Si6Sn5Ge (Cm)

This crystal was built from SiGe (Cm; itself made from Si by substitution) by replacing 83.3% of the Ge by Sn in an ordered pattern.

How was it computed?
Structure relaxed by PBEsol in the program GPAW. Also run on that structure: r2SCAN (VASP). Relaxed separately: the machine-learned potential PET-OMat-S.

Computing times, on virtual CPUs of a shared server
Method | k-points | One run
PBEsol (GPAW) | 7×7×3 | 2.6 min on 8 CPUs
r2SCAN (VASP) | 7×7×3 | not given
PET-OMat-S | n/a | under 1 s on 1 CPU
One run is the wall time to compute the 12-atom cell from scratch, at fixed geometry with those k-points, plus any analysis of its bands, orbitals and charges, which differs between methods.

Where are the atoms?
{"space_group": "Cm (No. 8)", "abc_angstrom": [13.842, 4.182, 11.833], "angles": [90, 115.21, 90], "sites": [["Si", "2a", 0.3265, 0, 0.4267], ["Si", "2a", 0.9917, 0, 0.7444], ["Si", "2a", 0.5024, 0, 0.1236], ["Si", "2a", 0.177, 0, 0.4732], ["Si", "2a", 0.8334, 0, 0.7733], ["Si", "2a", 0.6766, 0, 0.5813], ["Sn", "2a", 0.5054, 0, 0.6245], ["Sn", "2a", 0.1568, 0, 0.9549], ["Sn", "2a", 0.3377, 0, 0.9059], ["Sn", "2a", 0.8253, 0, 0.3], ["Ge", "2a", 0.6582, 0, 0.0859], ["Sn", "2a", 0.009, 0, 0.2562]]}

What does the calculation predict?
Property | Method and value
Band gap (eV) | PBEsol gives 0.12, r2SCAN gives 0.35
Formation energy (eV/atom) | PBEsol gives 0.102, PET-OMat-S gives 0.117
Volume per atom (Å³) | PBEsol gives 25.82, PET-OMat-S gives 26.75
Bulk modulus (GPa) | PET-OMat-S gives 55
Harmonic-mean electron mass (m_e) | r2SCAN gives 0.256

What is known of its stability?
At 0 K, PET-OMat-S finds no imaginary vibration in a supercell of 48 atoms. In PBEsol it is unstable against its elements.